Relaxed structures from a DFT study of interstitial Cl in ZnSe (F-43m)

They can include metastable forms and reference structures, such as a clean host or a free molecule. Learned potentials proposed many of the starting structures, and made any amorphous part.

A periodic cell (ClSe27Zn27, charge -1), relaxed in HSE06:
55
Lattice="-8.4998 0 8.4998 0 8.4998 8.4998 -8.4998 8.4998 0" pbc="T T T"
Zn -2.824 2.824 0.036
Zn -5.684 5.681 0.043
Zn -2.819 0.044 2.822
Zn -5.668 2.834 2.833
Zn -0.035 2.824 2.827
Zn -8.458 5.681 2.818
Zn -5.678 8.466 2.824
Se -4.249 4.246 4.253
Se -7.086 7.082 4.258
Se -9.911 9.909 4.259
Zn -5.68 0.047 5.684
Zn -8.468 2.825 5.676
Zn -5.67 5.673 5.671
Zn -0.043 5.68 5.686
Zn -8.505 8.496 5.679
Zn -2.824 8.469 5.676
Zn -11.332 11.333 5.67
Se -7.086 4.25 7.087
Se -9.919 7.067 7.081
Se -4.253 7.084 7.088
Se -12.742 9.911 7.093
Se -7.087 9.897 7.093
Se -9.913 12.735 7.092
Zn -8.5 0.006 8.501
Zn -5.677 2.824 8.466
Zn -8.499 5.677 8.503
Zn -2.816 5.682 8.46
Zn -11.321 8.496 8.496
Zn -5.677 8.493 8.509
Zn -8.5 11.319 8.501
Se -12.735 12.742 9.739
Se -9.913 4.249 9.918
Se -12.744 7.083 9.915
Se -7.076 7.065 9.93
Se -15.581 9.912 9.921
Se -9.91 9.9 9.914
Se -4.255 9.909 9.914
Se -7.087 12.735 9.914
Se -9.913 15.581 9.918
Zn -11.331 5.673 11.331
Zn -8.495 8.496 11.325
Zn -11.341 11.352 11.335
Zn -14.139 14.152 11.363
Se -9.912 7.081 12.748
Se -7.087 9.91 12.746
Se -9.741 12.747 12.738
Se -12.752 9.744 12.75
Se -15.76 12.743 12.767
Cl -12.751 12.752 12.752
Se -12.748 15.763 12.755
Zn -11.36 14.155 14.144
Zn -14.163 11.349 14.164
Se -9.918 9.912 15.584
Se -15.584 15.581 15.587
Se -12.763 12.744 15.764

A periodic cell (ClSe27Zn27, net moment 1 μB), relaxed in HSE06:
55
Lattice="-8.4998 0 8.4998 0 8.4998 8.4998 -8.4998 8.4998 0" pbc="T T T"
Zn -5.708 5.687 0.03
Zn -0.171 0.16 0.165
Zn -2.788 0.188 2.763
Zn -5.673 2.847 2.872
Zn -0.029 2.852 2.86
Zn -2.83 5.673 2.868
Zn -5.691 8.488 2.863
Se -4.258 4.248 4.277
Se -7.106 7.046 4.257
Se -9.911 9.931 4.288
Zn -11.21 5.572 5.646
Zn -8.493 2.81 5.714
Zn -2.862 2.832 5.679
Zn -5.689 5.661 5.693
Zn -8.504 8.474 5.676
Zn -2.845 8.486 5.697
Zn -5.68 11.329 5.659
Zn -8.475 14.162 5.715
Zn -6.087 0.261 6.097
Se -7.082 4.223 7.117
Se -9.906 7.043 7.091
Se -4.248 7.047 7.107
Se -12.733 9.864 7.111
Se -7.073 9.88 7.083
Se -9.908 12.691 7.089
Zn -11.406 2.926 8.479
Zn -8.493 5.656 8.535
Zn -11.335 8.431 8.528
Zn -5.667 8.473 8.507
Zn -14.174 11.274 8.488
Zn -8.502 11.278 8.508
Zn -11.331 14.109 8.493
Se -12.708 12.588 9.843
Se -9.942 4.25 9.932
Se -7.044 7.04 9.942
Se -9.881 9.819 9.923
Se -4.287 9.964 9.889
Se -7.089 12.697 9.922
Se -9.931 15.546 9.907
Se -12.77 7.06 9.955
Se -15.596 9.937 9.974
Zn -14.117 14.034 11.23
Zn -11.301 11.247 11.327
Zn -8.506 14.126 11.324
Zn -8.472 8.439 11.38
Se -11.996 15.079 12.08
Se -9.833 12.61 12.731
Se -15.603 12.707 12.735
Se -9.91 7.059 12.803
Se -12.755 9.884 12.768
Se -7.115 9.934 12.769
Cl -14.12 15.322 13.604
Se -12.794 12.807 15.55
Se -9.989 9.96 15.613
Se -15.871 15.595 15.915

A periodic cell (ClSe27Zn27, charge +1), relaxed in DD-RSH-CAM:
55
Lattice="-8.4998 0 8.4998 0 8.4998 8.4998 -8.4998 8.4998 0" pbc="T T T"
Zn -0.209 0.006 0.213
Zn -2.76 0.387 2.769
Zn -2.847 5.662 2.845
Zn -5.685 2.863 2.868
Zn -5.7 8.468 2.854
Se -4.271 4.253 4.268
Se -7.106 7.038 4.263
Se -9.853 10.006 4.325
Zn -2.876 2.866 5.688
Zn -11.108 5.5 5.669
Zn -5.699 5.642 5.694
Zn -0.018 5.656 5.671
Zn -8.481 8.482 5.674
Zn -2.859 8.471 5.694
Zn -6.097 0.353 6.09
Se -7.111 4.211 7.108
Se -4.263 7.038 7.102
Se -9.916 7.071 7.069
Se -12.739 9.918 7.136
Se -7.071 9.909 7.069
Se -9.902 12.707 7.088
Zn -11.354 2.901 8.479
Zn -8.511 5.668 8.511
Zn -11.365 8.43 8.513
Zn -5.675 8.483 8.475
Zn -14.236 11.27 8.519
Zn -8.508 11.277 8.502
Zn -11.373 14.078 8.461
Zn -5.665 14.143 8.517
Se -9.925 4.256 9.931
Se -12.781 7.054 9.939
Se -7.067 7.073 9.914
Se -9.897 9.817 9.893
Se -4.318 9.997 9.856
Se -12.713 12.574 9.853
Se -7.092 12.701 9.901
Se -15.647 9.887 9.976
Se -10.088 15.446 10.087
Zn -5.651 5.528 11.12
Zn -11.325 11.195 11.32
Zn -8.468 2.916 11.369
Zn -8.521 8.429 11.356
Zn -8.465 14.077 11.369
Se -12.126 15.28 12.147
Se -7.134 9.914 12.73
Se -9.846 12.565 12.709
Se -15.526 12.797 12.749
Se -9.941 7.056 12.781
Se -12.769 9.862 12.764
Cl -13.732 15.376 13.778
Zn -14.154 11.33 14.152
Zn -8.514 11.261 14.232
Se -12.74 12.776 15.54
Se -9.97 9.879 15.646
Se -15.811 15.554 15.821

A periodic cell (ClSe27Zn27, net moment 1 μB), relaxed in DD-RSH-CAM:
55
Lattice="-8.4998 0 8.4998 0 8.4998 8.4998 -8.4998 8.4998 0" pbc="T T T"
Zn -8.494 8.485 0.022
Zn -2.847 5.642 2.832
Zn -8.504 5.673 2.934
Zn -11.294 8.456 2.916
Se -6.785 7.104 4.016
Se -9.906 10.012 4.207
Se -4.259 4.224 4.252
Zn -8.113 8.769 5.269
Cl -9.39 6.927 5.427
Zn -5.632 5.71 5.645
Zn -2.806 2.88 5.668
Zn -5.724 11.254 5.682
Se -7.148 4.33 7.01
Se -12.799 9.976 7.026
Se -4.215 7.07 7.096
Se -7.1 9.847 7.141
Se -9.908 12.77 7.101
Se -10.536 6.61 7.756
Zn -5.712 2.937 8.411
Zn -5.636 8.447 8.529
Zn -11.435 8.679 8.525
Zn -8.513 11.348 8.503
Zn -5.718 14.115 8.526
Zn -11.309 14.183 8.543
Zn -8.503 5.607 8.594
Zn -2.852 11.256 8.553
Se -15.56 9.97 9.847
Se -12.753 7.043 9.879
Se -7.086 7.056 9.937
Se -9.905 9.916 9.919
Se -12.768 12.749 9.894
Se -9.941 4.162 9.968
Se -4.252 9.837 9.986
Se -7.12 12.715 9.967
Se -9.884 15.57 9.967
Zn -14.022 8.629 11.168
Zn -8.512 8.48 11.34
Zn -11.357 11.314 11.29
Zn -5.679 11.299 11.346
Zn -16.955 11.355 11.314
Zn -14.158 14.159 11.348
Se -9.929 7.058 12.747
Se -9.979 12.649 12.731
Se -12.733 9.927 12.758
Se -7.104 9.888 12.766
Se -15.565 12.732 12.769
Se -12.766 15.538 12.796
Zn -8.494 5.669 14.162
Zn -11.321 8.496 14.164
Zn -8.538 11.313 14.162
Zn -11.512 13.966 14.195
Zn -14.191 16.972 14.17
Se -9.914 9.886 15.607
Se -15.589 15.56 15.603
Se -12.873 12.576 15.662

A periodic cell (ClSe27Zn27, charge -1), relaxed in DD-RSH-CAM:
55
Lattice="-8.4998 0 8.4998 0 8.4998 8.4998 -8.4998 8.4998 0" pbc="T T T"
Zn -2.822 2.822 0.037
Zn -5.686 5.683 0.043
Zn -2.817 0.044 2.82
Zn -0.035 2.822 2.825
Zn -8.458 5.683 2.816
Zn -5.68 8.465 2.822
Se -4.249 4.247 4.253
Se -7.087 7.084 4.26
Se -9.91 9.909 4.261
Zn -5.682 0.046 5.686
Zn -8.467 2.823 5.678
Zn -5.669 5.672 5.672
Zn -0.043 5.682 5.688
Zn -8.505 8.495 5.681
Zn -2.822 8.467 5.678
Zn -11.332 11.333 5.67
Se -7.087 4.252 7.088
Se -9.923 7.063 7.077
Se -4.255 7.085 7.089
Se -12.74 9.911 7.093
Se -7.083 9.902 7.088
Se -9.912 12.733 7.093
Zn -8.5 0.007 8.501
Zn -5.679 2.822 8.466
Zn -8.498 5.679 8.503
Zn -2.814 5.684 8.46
Zn -11.319 8.495 8.496
Zn -5.679 8.492 8.509
Zn -8.5 11.316 8.501
Se -12.736 12.743 9.739
Se -9.912 4.252 9.917
Se -12.742 7.085 9.914
Se -7.072 7.061 9.933
Se -15.582 9.913 9.92
Se -9.915 9.905 9.918
Se -4.257 9.909 9.913
Se -7.088 12.733 9.913
Se -9.913 15.583 9.917
Zn -11.331 5.673 11.331
Zn -8.495 8.495 11.323
Zn -5.668 11.333 11.333
Zn -11.346 11.355 11.34
Zn -14.136 14.146 11.367
Se -9.912 7.083 12.745
Se -7.088 9.91 12.744
Se -9.741 12.747 12.738
Se -12.751 9.744 12.75
Se -15.76 12.744 12.766
Cl -12.75 12.75 12.752
Se -12.748 15.763 12.755
Zn -11.363 14.148 14.141
Zn -14.158 11.351 14.159
Se -9.917 9.913 15.584
Se -15.585 15.583 15.587
Se -12.763 12.744 15.764

A periodic cell (ClSe27Zn27, net moment 1 μB), relaxed in DD-RSH-CAM:
55
Lattice="-8.4998 0 8.4998 0 8.4998 8.4998 -8.4998 8.4998 0" pbc="T T T"
Zn -5.708 5.688 0.027
Zn -0.179 0.168 0.172
Zn -2.786 0.199 2.758
Zn -5.673 2.85 2.872
Zn -0.033 2.85 2.858
Zn -2.83 5.674 2.869
Zn -5.69 8.487 2.864
Se -4.258 4.252 4.277
Se -7.107 7.046 4.255
Se -9.909 9.933 4.296
Zn -11.215 5.573 5.647
Zn -8.488 2.806 5.712
Zn -2.862 2.836 5.681
Zn -5.689 5.662 5.694
Zn -8.503 8.472 5.678
Zn -2.845 8.484 5.697
Zn -5.68 11.327 5.659
Zn -8.463 14.164 5.714
Zn -6.088 0.249 6.097
Se -7.082 4.224 7.119
Se -9.908 7.043 7.091
Se -4.248 7.046 7.107
Se -12.726 9.857 7.103
Se -7.073 9.881 7.083
Se -9.903 12.696 7.085
Zn -8.493 5.658 8.536
Zn -11.334 8.428 8.529
Zn -5.669 8.47 8.506
Zn -14.17 11.27 8.482
Zn -8.502 11.278 8.507
Zn -11.33 14.108 8.494
Se -12.71 12.587 9.844
Se -9.944 4.252 9.93
Se -7.041 7.039 9.946
Se -9.879 9.818 9.923
Se -4.295 9.969 9.884
Se -7.089 12.699 9.919
Se -9.937 15.547 9.911
Se -12.771 7.059 9.956
Se -15.591 9.941 9.975
Zn -14.116 14.033 11.239
Zn -11.301 11.246 11.327
Zn -8.508 14.125 11.323
Zn -8.47 8.436 11.381
Se -11.997 15.087 12.08
Se -9.833 12.609 12.732
Se -15.604 12.703 12.733
Se -9.907 7.058 12.806
Se -12.754 9.885 12.769
Se -7.108 9.929 12.764
Cl -14.118 15.309 13.602
Se -12.798 12.809 15.548
Se -9.993 9.965 15.61
Se -15.88 15.594 15.926
Zn -11.409 11.429 16.978

A periodic cell (ClSe27Zn27, charge -1), relaxed in HSE06:
55
Lattice="-8.4998 0 8.4998 0 8.4998 8.4998 -8.4998 8.4998 0" pbc="T T T"
Zn -8.507 5.688 2.839
Zn -2.838 5.668 2.831
Zn -11.304 8.485 2.861
Se -4.255 4.241 4.238
Se -6.896 7.082 4.239
Se -9.919 10.12 4.25
Cl -9.918 7.084 4.251
Zn -8.537 8.489 5.641
Zn -2.854 2.885 5.686
Zn -11.328 5.684 5.66
Zn -5.628 5.655 5.675
Zn -0.001 5.668 5.668
Zn -2.839 8.504 5.669
Zn -5.674 11.329 5.678
Se -7.084 4.247 7.083
Se -4.256 7.087 7.086
Se -12.757 9.914 7.088
Se -7.092 9.898 7.073
Se -9.906 12.742 7.087
Se -9.934 7.077 7.28
Zn -5.668 2.842 8.501
Zn -8.492 5.654 8.542
Zn -2.847 5.654 8.456
Zn -11.355 8.519 8.549
Zn -5.669 8.515 8.499
Zn -8.489 11.328 8.493
Zn -2.851 11.327 8.504
Zn -5.67 14.149 8.499
Se -9.905 15.576 9.721
Se -9.933 4.241 9.912
Se -12.756 7.065 9.909
Se -7.081 7.086 9.913
Se -15.579 9.914 9.914
Se -9.908 9.917 9.915
Se -4.242 9.895 9.929
Se -12.75 12.747 9.919
Se -7.083 12.733 9.912
Zn -8.484 2.885 11.313
Zn -5.712 5.653 11.323
Zn -14.119 8.516 11.313
Zn -8.499 8.505 11.329
Zn -11.349 11.293 11.32
Zn -5.665 11.328 11.318
Se -7.082 9.915 12.74
Se -9.918 12.561 12.748
Se -9.918 7.079 12.75
Se -12.755 9.914 12.76
Se -15.583 12.741 12.762
Se -12.942 15.576 12.761
Zn -5.717 8.516 14.185
Zn -8.489 11.295 14.178
Se -9.927 9.915 15.585
Se -12.756 12.734 15.586
Se -15.58 15.566 15.588
Zn -8.482 8.517 16.951

A periodic cell (ClSe27Zn27, charge -1), relaxed in DD-RSH-CAM:
55
Lattice="-8.4998 0 8.4998 0 8.4998 8.4998 -8.4998 8.4998 0" pbc="T T T"
Zn -8.512 5.688 2.843
Zn -2.837 5.668 2.831
Zn -11.302 8.48 2.863
Se -4.255 4.242 4.238
Se -6.896 7.083 4.24
Se -9.919 10.118 4.25
Cl -9.918 7.082 4.251
Zn -8.538 8.483 5.639
Zn -2.855 2.884 5.687
Zn -11.324 5.685 5.656
Zn -5.628 5.654 5.677
Zn -0.001 5.668 5.668
Zn -2.838 8.503 5.669
Zn -5.674 11.328 5.679
Se -7.084 4.248 7.083
Se -4.256 7.088 7.086
Se -12.757 9.916 7.088
Se -7.093 9.899 7.073
Se -9.906 12.743 7.087
Se -9.933 7.078 7.28
Zn -5.668 2.842 8.501
Zn -8.49 5.652 8.542
Zn -2.848 5.653 8.457
Zn -11.357 8.52 8.549
Zn -5.669 8.514 8.499
Zn -8.489 11.327 8.493
Zn -2.851 11.326 8.504
Zn -5.67 14.148 8.499
Se -9.905 15.577 9.721
Se -9.933 4.242 9.912
Se -12.756 7.066 9.909
Se -7.081 7.087 9.913
Se -15.579 9.916 9.913
Se -9.908 9.917 9.915
Se -4.242 9.896 9.929
Se -12.75 12.748 9.918
Se -7.084 12.735 9.913
Zn -8.484 2.883 11.312
Zn -5.711 5.652 11.321
Zn -14.12 8.517 11.312
Zn -8.499 8.503 11.33
Zn -11.351 11.292 11.319
Zn -5.665 11.328 11.318
Se -9.918 7.08 12.75
Se -7.082 9.915 12.74
Se -9.918 12.559 12.748
Se -12.755 9.915 12.76
Se -15.583 12.742 12.761
Se -12.942 15.577 12.761
Zn -5.716 8.517 14.186
Zn -8.487 11.294 14.18
Se -9.927 9.916 15.585
Se -12.755 12.736 15.586
Se -15.58 15.567 15.588
Zn -8.481 8.519 16.951

A periodic cell (ClSe27Zn27, atomic moments summing to 0.7 μB), relaxed in r2SCAN:
55
Lattice="-8.4998 0 8.4998 0 8.4998 8.4998 -8.4998 8.4998 0" pbc="T T T"
Zn -2.809 2.817 0.039
Zn -0.134 0.128 0.151
Zn -2.734 0.163 2.797
Zn -5.649 2.84 2.831
Se -4.257 4.264 4.234
Se -7.078 7.061 4.232
Se -9.878 9.963 4.296
Zn -2.86 2.878 5.665
Zn -5.673 5.669 5.67
Zn -0.037 5.708 5.688
Zn -8.478 8.477 5.662
Zn -2.847 8.498 5.667
Zn -6.058 0.286 6.065
Se -9.899 7.037 7.037
Se -7.098 4.229 7.067
Se -4.237 7.057 7.088
Se -7.059 9.886 7.069
Se -12.761 10.011 7.131
Se -9.909 12.721 7.082
Zn -11.367 8.462 8.423
Zn -5.71 2.853 8.517
Zn -8.509 5.659 8.483
Zn -5.654 8.482 8.495
Zn -8.492 11.297 8.485
Zn -11.321 14.141 8.501
Se -9.897 4.245 9.938
Se -12.778 7.073 9.87
Se -7.079 7.051 9.894
Se -9.91 9.84 9.857
Se -4.25 9.914 9.912
Se -12.729 12.654 9.86
Se -7.055 12.7 9.879
Se -9.894 15.547 9.934
Se -15.607 9.966 9.98
Zn -5.654 5.612 11.233
Zn -11.354 5.682 11.29
Zn -8.526 8.449 11.304
Zn -14.174 8.491 11.311
Zn -11.315 11.263 11.282
Zn -8.452 14.118 11.306
Zn -16.956 11.432 11.422
Se -12.137 15.114 12.065
Se -9.947 7.07 12.737
Se -12.751 9.887 12.727
Se -7.073 9.854 12.706
Se -9.792 12.577 12.678
Se -15.517 12.829 12.815
Zn -11.159 13.975 14.13
Zn -14.129 11.318 14.169
Zn -8.451 11.259 14.159
Cl -13.284 15.451 14.419
Se -9.934 9.921 15.581
Se -12.686 12.645 15.604
Se -15.876 15.605 15.81
Zn -14.166 14.168 16.915

A periodic cell (ClSe27Zn27, atomic moments summing to 0.7 μB), relaxed in r2SCAN:
55
Lattice="-8.4998 0 8.4998 0 8.4998 8.4998 -8.4998 8.4998 0" pbc="T T T"
Zn -5.663 2.836 2.827
Zn -0.1 2.779 2.846
Zn -2.838 5.648 2.845
Zn -5.663 8.484 2.871
Se -7.106 7.053 4.248
Se -4.245 4.224 4.263
Se -9.973 9.82 4.271
Se -7.766 12.282 4.861
Zn -5.669 0.044 5.64
Zn -5.665 5.665 5.653
Zn -8.55 8.43 5.685
Zn -2.794 8.483 5.691
Zn -11.332 11.308 5.679
Zn -5.702 11.141 5.841
Se -7.096 4.237 7.052
Se -9.975 7.007 7.089
Se -4.251 7.087 7.066
Se -12.751 9.888 7.09
Se -9.898 12.714 7.105
Se -7.156 9.745 7.206
Zn -2.681 5.795 8.366
Zn -5.646 2.873 8.462
Zn -8.529 5.616 8.474
Zn -5.675 8.425 8.548
Zn -11.347 8.463 8.508
Zn -16.91 8.599 8.543
Zn -8.528 11.284 8.548
Zn -2.85 11.325 8.491
Zn -5.671 14.143 8.522
Se -12.524 12.772 9.62
Se -9.939 4.217 9.92
Se -7.127 7.019 9.927
Se -12.764 7.053 9.94
Se -9.952 9.866 9.945
Se -4.267 9.894 9.9
Se -7.102 12.727 9.922
Se -9.852 15.634 9.893
Se -15.518 9.995 9.983
Zn -5.267 5.953 10.943
Zn -2.816 8.521 11.29
Zn -11.418 11.335 11.331
Zn -8.522 14.157 11.325
Zn -8.501 8.507 11.35
Cl -13.914 12.619 12.217
Se -9.921 7.081 12.749
Se -7.099 9.931 12.743
Se -9.964 12.739 12.721
Se -12.701 15.678 12.738
Se -12.727 9.811 12.812
Zn -8.543 11.348 14.145
Zn -11.411 14.128 14.133
Zn -8.537 5.829 14.264
Se -9.894 9.911 15.603
Se -12.796 12.703 15.602
Se -15.537 15.629 15.621
